Relaxed structures: CrSi2

The amount of Y in CrSi2 was varied, by putting it in place of one Cr atom in cells of 54, 27 and 18 atoms. In each cell the atoms and the lattice relaxed.

CrSi2 (P6222), relaxed in PBE0 (our DFT code):
{"group": "P6_222", "cell": {"a": 4.344, "c": 6.283}, "sites": [["Cr", "3c", 0, 0.5, "2/3"], ["Si", "6i", 0.166, 0.3321, 0]]}

Y substituting for Cr in CrSi2 (P6222), 5.56% Y, relaxed in r2SCAN (our DFT code):
{"group": "C222", "cell": {"a": 7.664, "b": 13.312, "c": 12.675}, "sites": [["Cr", "2d", 0, 0, 0.5], ["Cr", "4g", 0, 0.334, 0], ["Cr", "4h", 0, 0.3333, 0.5], ["Cr", "4k", 0.25, 0.25, 0.3347], ["Cr", "4k", 0.25, 0.25, 0.8254], ["Cr", "8l", 0.2481, 0.4173, 0.1681], ["Cr", "8l", 0.2494, 0.4174, 0.6639], ["Si", "4e", 0.1529, 0.5, 0], ["Si", "4f", 0.1654, 0.5, 0.5], ["Si", "8l", 0.0808, 0.2493, 0.665], ["Si", "8l", 0.0825, 0.4165, 0.334], ["Si", "8l", 0.0827, 0.4172, 0.8313], ["Si", "8l", 0.084, 0.2503, 0.1674], ["Si", "8l", 0.0855, 0.0827, 0.3357], ["Si", "8l", 0.0887, 0.09, 0.8245], ["Si", "8l", 0.1663, 0.1669, 0.5001], ["Si", "8l", 0.1686, 0.173, 0.9963], ["Y", "2a", 0, 0, 0]]}

Y substituting for Cr in CrSi2 (P6222), 5.56% Y, relaxed in PBEsol (our DFT code):
{"group": "C222", "cell": {"a": 7.66, "b": 13.306, "c": 12.67}, "sites": [["Cr", "2d", 0, 0, 0.5], ["Cr", "4g", 0, 0.3342, 0], ["Cr", "4h", 0, 0.3334, 0.5], ["Cr", "4k", 0.25, 0.25, 0.3346], ["Cr", "4k", 0.25, 0.25, 0.8253], ["Cr", "8l", 0.2482, 0.4172, 0.168], ["Cr", "8l", 0.2495, 0.4174, 0.6639], ["Si", "4e", 0.1541, 0.5, 0], ["Si", "4f", 0.1657, 0.5, 0.5], ["Si", "8l", 0.0809, 0.2495, 0.665], ["Si", "8l", 0.0825, 0.4164, 0.334], ["Si", "8l", 0.0828, 0.4169, 0.8314], ["Si", "8l", 0.0839, 0.2502, 0.1672], ["Si", "8l", 0.0855, 0.0826, 0.3355], ["Si", "8l", 0.0884, 0.0893, 0.825], ["Si", "8l", 0.1666, 0.1669, 0.5001], ["Si", "8l", 0.1688, 0.1726, 0.9963], ["Y", "2a", 0, 0, 0]]}

Y substituting for Cr in CrSi2 (P6222), 5.56% Y, relaxed in HSE06 (our DFT code):
{"group": "C222", "cell": {"a": 7.638, "b": 13.246, "c": 12.634}, "sites": [["Cr", "2d", 0, 0, 0.5], ["Cr", "4g", 0, 0.3342, 0], ["Cr", "4h", 0, 0.3334, 0.5], ["Cr", "4k", 0.25, 0.25, 0.3346], ["Cr", "4k", 0.25, 0.25, 0.8254], ["Cr", "8l", 0.2483, 0.4182, 0.1681], ["Cr", "8l", 0.2491, 0.4175, 0.6638], ["Si", "4e", 0.1527, 0.5, 0], ["Si", "4f", 0.165, 0.5, 0.5], ["Si", "8l", 0.0809, 0.2494, 0.6648], ["Si", "8l", 0.0824, 0.4171, 0.8314], ["Si", "8l", 0.0827, 0.4165, 0.334], ["Si", "8l", 0.084, 0.2506, 0.1677], ["Si", "8l", 0.0859, 0.0826, 0.3358], ["Si", "8l", 0.0901, 0.0896, 0.8236], ["Si", "8l", 0.1662, 0.1667, 0.5002], ["Si", "8l", 0.1681, 0.1734, 0.9969], ["Y", "2a", 0, 0, 0]]}

Y substituting for Cr in CrSi2 (P6222), 11.1% Y, spin-polarized, relaxed in r2SCAN (our DFT code):
27
Lattice="-6.7635 -3.8823 -0.0011 0 -7.7645 0 -2.2534 -3.8823 6.3668" pbc="T T T"
Si -4.509 -8.946 -0.001
Cr -2.264 -7.763 0.006
Si -4.509 -6.575 -0.001
Y -4.509 -3.875 -0.001
Si -2.162 -2.574 0.045
Si -0.077 -1.306 0.041
Cr -5.634 -9.701 2.099
Si -3.393 -8.39 2.125
Si -5.643 -7.102 2.114
Si -1.138 -7.12 2.126
Cr -3.392 -5.839 2.125
Si -1.102 -4.559 2.103
Si -5.725 -4.568 2.228
Si -3.27 -3.212 2.214
Cr -1.116 -1.931 2.183
Si -5.547 -8.45 4.137
Si -7.878 -12.272 4.241
Cr -7.88 -9.721 4.241
Cr -3.392 -9.696 4.184
Si -8.001 -7.095 4.151
Si -3.37 -7.12 4.241
Si -5.628 -10.985 4.251
Cr -5.637 -5.818 4.267
Si -3.406 -4.559 4.264
Si -2.346 -10.339 6.321
Si -4.431 -9.071 6.326
Cr -9.008 -11.645 6.36

Y substituting for Cr in CrSi2 (P6222), 11.1% Y, spin-polarized, relaxed in PBEsol (our DFT code):
27
Lattice="-6.7508 -3.8765 -0.0032 0 -7.7529 0 -2.2473 -3.8765 6.3625" pbc="T T T"
Si -4.501 -8.944 -0.002
Cr -2.262 -7.75 0.004
Si -4.501 -6.558 -0.002
Y -4.501 -3.873 -0.002
Si -2.166 -2.57 0.041
Si -0.074 -1.305 0.038
Cr -5.625 -9.686 2.096
Si -3.382 -8.378 2.123
Si -5.635 -7.093 2.112
Si -1.134 -7.112 2.121
Cr -3.384 -5.829 2.122
Si -1.101 -4.549 2.101
Si -5.702 -4.559 2.222
Si -3.278 -3.206 2.207
Cr -1.115 -1.928 2.179
Si -5.546 -8.436 4.136
Si -7.866 -12.254 4.236
Si -5.613 -10.969 4.246
Cr -7.864 -9.706 4.237
Cr -3.383 -9.681 4.182
Si -7.97 -7.083 4.151
Si -3.364 -7.112 4.241
Cr -5.624 -5.81 4.262
Si -3.396 -4.549 4.26
Si -2.331 -10.323 6.32
Si -4.424 -9.058 6.323
Cr -8.986 -11.627 6.354

Y substituting for Cr in CrSi2 (P6222), 16.7% Y, relaxed in r2SCAN (our DFT code):
{"group": "C222", "cell": {"a": 4.599, "b": 7.863, "c": 12.747}, "sites": [["Cr", "2c", 0, 0.5, 0.5], ["Cr", "4k", 0.25, 0.25, 0.1751], ["Cr", "4k", 0.25, 0.25, 0.6605], ["Si", "4g", 0, 0.1579, 0], ["Si", "4h", 0, 0.1659, 0.5], ["Si", "8l", 0.2335, 0.0898, 0.822], ["Si", "8l", 0.2461, 0.4167, 0.3375], ["Y", "2b", 0, 0.5, 0]]}

Y substituting for Cr in CrSi2 (P6222), 16.7% Y, relaxed in PBEsol (our DFT code):
{"group": "C222", "cell": {"a": 4.587, "b": 7.848, "c": 12.73}, "sites": [["Cr", "2c", 0, 0.5, 0.5], ["Cr", "4k", 0.25, 0.25, 0.1749], ["Cr", "4k", 0.25, 0.25, 0.6606], ["Si", "4g", 0, 0.159, 0], ["Si", "4h", 0, 0.1664, 0.5], ["Si", "8l", 0.2359, 0.0891, 0.8225], ["Si", "8l", 0.2456, 0.4168, 0.3374], ["Y", "2b", 0, 0.5, 0]]}

Y substituting for Cr in CrSi2 (P6222), 16.7% Y, relaxed in WC (GPAW):
{"group": "C222", "cell": {"a": 4.606, "b": 7.877, "c": 12.758}, "sites": [["Cr", "2c", 0, 0.5, 0.5], ["Cr", "4k", 0.25, 0.25, 0.1748], ["Cr", "4k", 0.25, 0.25, 0.6606], ["Si", "4g", 0, 0.1588, 0], ["Si", "4h", 0, 0.1664, 0.5], ["Si", "8l", 0.2358, 0.0891, 0.8225], ["Si", "8l", 0.2455, 0.4167, 0.3374], ["Y", "2b", 0, 0.5, 0]]}

Y substituting for Cr in CrSi2 (P6222), 16.7% Y, relaxed in SCAN (GPAW):
{"group": "C222", "cell": {"a": 4.611, "b": 7.878, "c": 12.695}, "sites": [["Cr", "2c", 0, 0.5, 0.5], ["Cr", "4k", 0.25, 0.25, 0.1752], ["Cr", "4k", 0.25, 0.25, 0.6602], ["Si", "4g", 0, 0.1576, 0], ["Si", "4h", 0, 0.1658, 0.5], ["Si", "8l", 0.2341, 0.09, 0.8217], ["Si", "8l", 0.2458, 0.4165, 0.3376], ["Y", "2b", 0, 0.5, 0]]}
